Relaxed structures: Pb2SnGeS4

In a sheet of Pb2SnGeS4, every Pb atom was replaced by Cd or Ba. Each began in the structure of Pb2SnGeS4, and the atoms and the in-plane lattice relaxed within its symmetry.

A sheet of Pb2SnGeS4, relaxed in LDA (VASP):
8
Lattice="3.973 0 0 0 4.1529 0 0 0 21.666" pbc="T T F"
Ge 1.987 2.624 6.64
S 0 1.053 6.673
S 1.987 2.935 9.014
Pb 0 0.691 9.306
Sn 1.987 1.432 12.041
S 0 3.214 12.297
S 1.987 1.178 14.626
Pb 0 3.348 14.945

A sheet of Cd2SnGeS4, unstable to distortion according to a learned potential, relaxed in LDA (VASP):
8
Lattice="3.7819 0 0 0 3.8821 0 0 0 21.0724" pbc="T T F"
S 0 0.205 6.431
Ge 1.891 1.798 6.519
S 1.891 1.915 8.986
Cd 0 3.786 8.989
S 0 3.87 11.733
Sn 1.891 1.92 11.854
Cd 0 3.865 14.454
S 1.891 1.923 14.585

A sheet of Ba2SnGeS4, unstable to distortion according to a learned potential, relaxed in LDA (VASP):
8
Lattice="4.1163 0 0 0 4.4952 0 0 0 21.7746" pbc="T T F"
S 0 1.247 6.374
Ge 2.058 2.405 6.929
Ba 0 4.19 8.985
S 2.058 1.912 9.367
S 0 3.85 12.165
Sn 2.058 2.135 12.286
S 2.058 2.186 15.114
Ba 0 4.404 15.076

A sheet of Cd2SnGeS4, held on the lattice of Pb2SnGeS4, relaxed in LDA (VASP):
8
Lattice="3.9718 0 0 0 4.1531 0 0 0 21.666" pbc="T T F"
Ge 1.986 1.872 6.844
S 0 0.359 6.875
Cd 0 3.736 9.248
S 1.986 2.063 9.253
S 0 3.994 11.968
Sn 1.986 2.058 12.058
Cd 0 0.423 14.491
S 1.986 1.971 14.806
